Orthorhombic TmEu2Pt2Ga9 from first principles

The starting structure is that of Tm3Pt2Ga9 (Immm), with the Tm on one of its sites replaced by Eu.

VASP relaxed the atoms and the lattice in PBE+U, with PBE PAW potentials (Ga_d, Eu, Tm_3, Pt), a 520 eV cutoff, Gaussian smearing of 0.1 eV, U = 6 eV on Eu f and 7×7×7 k-points along the computed cell's own vectors. The spins are collinear and spin–orbit coupling is left out, so no moment has an orbital part. An atom's moment is the part within a sphere round it, so the atoms' moments needn't add up to the cell's. In a test, a search of spin orders like the one below ended with antiparallel spins for three in four known antiferromagnets, and with parallel ones for seven in eight ferromagnets.

Computing times, on virtual CPUs of a shared Intel Xeon server
Method | k-points | Work | Runs | Total CPU time
PBE+U (VASP) | 7×7×7 | 1 cell of 14 atoms, relaxed | 7 | 100 h
A total includes any relaxation, mostly from another method's geometry, and further runs for band edges, spin states, other properties or references, whose cells and meshes can differ.

The 4f electrons of Tm are frozen in the core, as in Tm³⁺, so no computed moment includes theirs. By Hund's rules the free ion has 7 μB, from spin and orbit together, and a crystal's field can lower that. The PBE+U formation energy is against the pure elements, each relaxed by the same method, and has no fitted corrections. In a test on known compounds, such values lay typically 0.05 eV per atom from measured enthalpies, and over 0.18 in one case of ten. It doesn't show whether the crystal is stable against other compounds.

Property | Method and value
Net spin moment of the 14-atom cell, without the 4f electrons of Tm | PBE+U gives 14.25 μB
Formation energy | PBE+U gives −0.579 eV/atom
Volume | PBE+U gives 19.79 Å³ per atom

In PBE+U the state given has parallel spins, and no gap or one of under 0.1 eV. Its spins started with sizes of 7 μB on Eu. The crystal was first relaxed from a start with parallel spins, and two other patterns of signs were then tried at that geometry. The first state is the one given. The nearest other had antiparallel spins that cancel, and lay within 1 meV per atom of Eu of it, above or below. So small a difference leaves the true order open. The relaxation kept the symmetry of the atoms and their starting spins. Any distortions of under 0.02 Å were then averaged out.

The crystal is orthorhombic, Immm (No. 71), with a = 4.344 Å, b = 10.038 Å, c = 12.707 Å. These and the sites are of the conventional cell, and the computed one has 14 atoms.

Element | Site | Position | Spin moment in PBE+U, without the 4f electrons of Tm (μB)
Ga | 2d | 0, 1/2, 0 | 0.01
Ga | 8l | 0, 0.3730, 0.3288 | 0.00
Ga | 8l | 0, 0.2759, 0.1238 | −0.01
Eu | 4i | 0, 0, 0.3208 | 6.71
Tm | 2a | 0, 0, 0 | 0.02
Pt | 4h | 0, 0.2451, 1/2 | 0.00